Relaxed structures: Mo5Si3

In Mo5Si3, one Si atom in 18 (next to 8 Mo and 2 Si) was replaced by Al, Ge or Sb. All runs used one cell of 48 atoms, in which the atoms and the lattice relaxed.

Al substituting for Si (next to 8 Mo and 2 Si) in Mo5Si3 (I4/mcm), 1 in 18, relaxed in r2SCAN:
{"group": "I422", "cell": {"a": 9.653, "c": 14.704}, "sites": [["Al", "2a", 0, 0, 0], ["Mo", "4c", 0, 0.5, 0], ["Mo", "8f", 0, 0.5, 0.1668], ["Mo", "16k", 0.0762, 0.2239, 0.5833], ["Mo", "16k", 0.0772, 0.2245, 0.2505], ["Mo", "16k", 0.0779, 0.2266, 0.9151], ["Si", "2b", 0, 0, 0.5], ["Si", "4e", 0, 0, 0.1666], ["Si", "4e", 0, 0, 0.333], ["Si", "8j", 0.1671, 0.3329, 0.75], ["Si", "16k", 0.1667, 0.3321, 0.083]]}

Al substituting for Si (next to 8 Mo and 2 Si) in Mo5Si3 (I4/mcm), 1 in 18, relaxed in PBEsol:
{"group": "I422", "cell": {"a": 9.615, "c": 14.634}, "sites": [["Al", "2a", 0, 0, 0], ["Mo", "4c", 0, 0.5, 0], ["Mo", "8f", 0, 0.5, 0.1668], ["Mo", "16k", 0.076, 0.2242, 0.5833], ["Mo", "16k", 0.0769, 0.2248, 0.2505], ["Mo", "16k", 0.0775, 0.227, 0.9152], ["Si", "2b", 0, 0, 0.5], ["Si", "4e", 0, 0, 0.1666], ["Si", "4e", 0, 0, 0.333], ["Si", "8j", 0.1674, 0.3326, 0.75], ["Si", "16k", 0.1671, 0.3319, 0.083]]}

Ge substituting for Si (next to 8 Mo and 2 Si) in Mo5Si3 (I4/mcm), 1 in 18, relaxed in r2SCAN:
{"group": "I422", "cell": {"a": 9.654, "c": 14.698}, "sites": [["Ge", "2a", 0, 0, 0], ["Mo", "4c", 0, 0.5, 0], ["Mo", "8f", 0, 0.5, 0.1667], ["Mo", "16k", 0.0765, 0.2241, 0.5833], ["Mo", "16k", 0.0769, 0.2242, 0.2502], ["Mo", "16k", 0.0777, 0.2265, 0.9157], ["Si", "2b", 0, 0, 0.5], ["Si", "4e", 0, 0, 0.1688], ["Si", "4e", 0, 0, 0.3338], ["Si", "8j", 0.1672, 0.3328, 0.75], ["Si", "16k", 0.1671, 0.3328, 0.0834]]}

Ge substituting for Si (next to 8 Mo and 2 Si) in Mo5Si3 (I4/mcm), 1 in 18, relaxed in PBEsol:
{"group": "I422", "cell": {"a": 9.615, "c": 14.63}, "sites": [["Ge", "2a", 0, 0, 0], ["Mo", "4c", 0, 0.5, 0], ["Mo", "8f", 0, 0.5, 0.1667], ["Mo", "16k", 0.0763, 0.2244, 0.5833], ["Mo", "16k", 0.0766, 0.2246, 0.2502], ["Mo", "16k", 0.0773, 0.2267, 0.9158], ["Si", "2b", 0, 0, 0.5], ["Si", "4e", 0, 0, 0.1687], ["Si", "4e", 0, 0, 0.3338], ["Si", "8j", 0.1675, 0.3325, 0.75], ["Si", "16k", 0.1674, 0.3325, 0.0833]]}

Sb substituting for Si (next to 8 Mo and 2 Si) in Mo5Si3 (I4/mcm), 1 in 18, relaxed in r2SCAN:
{"group": "I422", "cell": {"a": 9.684, "c": 14.772}, "sites": [["Mo", "4c", 0, 0.5, 0], ["Mo", "8f", 0, 0.5, 0.1669], ["Mo", "16k", 0.0751, 0.2238, 0.5833], ["Mo", "16k", 0.0773, 0.2247, 0.251], ["Mo", "16k", 0.0801, 0.2314, 0.9133], ["Sb", "2a", 0, 0, 0], ["Si", "2b", 0, 0, 0.5], ["Si", "4e", 0, 0, 0.174], ["Si", "4e", 0, 0, 0.3352], ["Si", "8j", 0.1668, 0.3332, 0.75], ["Si", "16k", 0.1669, 0.3331, 0.4164]]}

Sb substituting for Si (next to 8 Mo and 2 Si) in Mo5Si3 (I4/mcm), 1 in 18, relaxed in PBEsol:
{"group": "I422", "cell": {"a": 9.644, "c": 14.702}, "sites": [["Mo", "4c", 0, 0.5, 0], ["Mo", "8f", 0, 0.5, 0.1669], ["Mo", "16k", 0.0749, 0.2241, 0.5833], ["Mo", "16k", 0.077, 0.225, 0.2509], ["Mo", "16k", 0.0795, 0.2317, 0.9133], ["Sb", "2a", 0, 0, 0], ["Si", "2b", 0, 0, 0.5], ["Si", "4e", 0, 0, 0.1739], ["Si", "4e", 0, 0, 0.3352], ["Si", "8j", 0.1671, 0.3329, 0.75], ["Si", "16k", 0.1672, 0.3327, 0.4165]]}
